Relaxed structures: MgTi2Mo

The outermost plane of Mg on both faces of a (110) film of MgTi2Mo was replaced by Ca, Ag or Cd. The film has 16 atoms in its cell. They relaxed, at the in-plane lattice that an earlier step gave it.

A (110) film of MgTi2Mo, about 9 Å thick (on the ordered crystal's own axes), relaxed in PBEsol (Quantum ESPRESSO):
16
Lattice="6.6775 0 0 0 4.5456 0 0 0 19.8184" pbc="T T F"
Mg 0 2.273 6.412
Ti 2 0 6.618
Ti 4.677 0 6.618
Mo 3.339 2.273 6.657
Ti 1.915 2.273 8.726
Ti 4.763 2.273 8.726
Mg 0 0 8.769
Mo 3.339 0 8.814
Mg 0 2.273 11.049
Mo 3.339 2.273 11.005
Ti 1.915 0 11.093
Ti 4.763 0 11.093
Mo 3.339 0 13.161
Ti 2 2.273 13.2
Ti 4.677 2.273 13.2
Mg 0 0 13.407

A (110) film of MgTi2Mo, about 9 Å thick (on the ordered crystal's own axes), with Ca for the outermost Mg, relaxed in PBEsol (Quantum ESPRESSO):
16
Lattice="6.6775 0 0 0 4.5456 0 0 0 19.9936" pbc="T T F"
Ca 0 2.273 5.696
Mo 3.339 2.273 6.746
Ti 1.981 0 6.782
Ti 4.696 0 6.782
Ti 1.89 2.273 8.776
Ti 4.787 2.273 8.776
Mg 0 0 8.872
Mo 3.339 0 8.925
Mg 0 2.273 11.121
Mo 3.339 2.273 11.069
Ti 1.89 0 11.217
Ti 4.787 0 11.217
Mo 3.339 0 13.247
Ti 1.981 2.273 13.212
Ti 4.696 2.273 13.212
Ca 0 0 14.297

A (110) film of MgTi2Mo, about 9 Å thick (on the ordered crystal's own axes), with Ag for the outermost Mg, relaxed in PBEsol (Quantum ESPRESSO):
16
Lattice="6.6775 0 0 0 4.5456 0 0 0 19.9936" pbc="T T F"
Ti 1.946 0 6.706
Ti 4.732 0 6.706
Mo 3.339 2.273 6.756
Ag 0 2.273 6.856
Ti 1.922 2.273 8.815
Ti 4.755 2.273 8.815
Mg 0 0 8.871
Mo 3.339 0 8.879
Mg 0 2.273 11.123
Mo 3.339 2.273 11.115
Ti 1.922 0 11.179
Ti 4.755 0 11.179
Ag 0 0 13.138
Mo 3.339 0 13.238
Ti 1.946 2.273 13.287
Ti 4.732 2.273 13.287

A (110) film of MgTi2Mo, about 9 Å thick (on the ordered crystal's own axes), with Cd for the outermost Mg, relaxed in PBEsol (Quantum ESPRESSO):
16
Lattice="6.6775 0 0 0 4.5456 0 0 0 19.9936" pbc="T T F"
Ti 1.967 0 6.69
Ti 4.71 0 6.69
Cd 0 2.273 6.693
Mo 3.339 2.273 6.728
Ti 1.929 2.273 8.813
Ti 4.749 2.273 8.813
Mg 0 0 8.875
Mo 3.339 0 8.884
Mg 0 2.273 11.118
Mo 3.339 2.273 11.11
Ti 1.929 0 11.181
Ti 4.749 0 11.181
Cd 0 0 13.301
Mo 3.339 0 13.265
Ti 1.967 2.273 13.304
Ti 4.71 2.273 13.304
